Relaxed structures: NbWS2Te2

Superlattices of NbWS2Te2 and NbWSe2Te2 were built with (0001) interfaces. Each has n planes of S and then n of Se, and n was varied. Each stands free: its atoms and lattice relaxed, so the two kinds of layer share one in-plane lattice. The two pure crystals are given unstrained, in the same structure.

NbWSeSTe2 (P3m1), 2 + 2 superlattice, relaxed in PBE+D3(BJ) (VASP):
{"group": "P3m1", "cell": {"a": 3.422, "c": 25.885}, "sites": [["Nb", "1a", 0, 0, 0.1316], ["Nb", "1a", 0, 0, 0.6306], ["S", "1a", 0, 0, 0.9381], ["S", "1c", "2/3", "1/3", 0.1878], ["Se", "1a", 0, 0, 0.4371], ["Se", "1c", "2/3", "1/3", 0.6944], ["Te", "1a", 0, 0, 0.3023], ["Te", "1a", 0, 0, 0.8096], ["Te", "1c", "2/3", "1/3", 0.0555], ["Te", "1c", "2/3", "1/3", 0.5554], ["W", "1c", "2/3", "1/3", 0.3748], ["W", "1c", "2/3", "1/3", 0.8827]]}
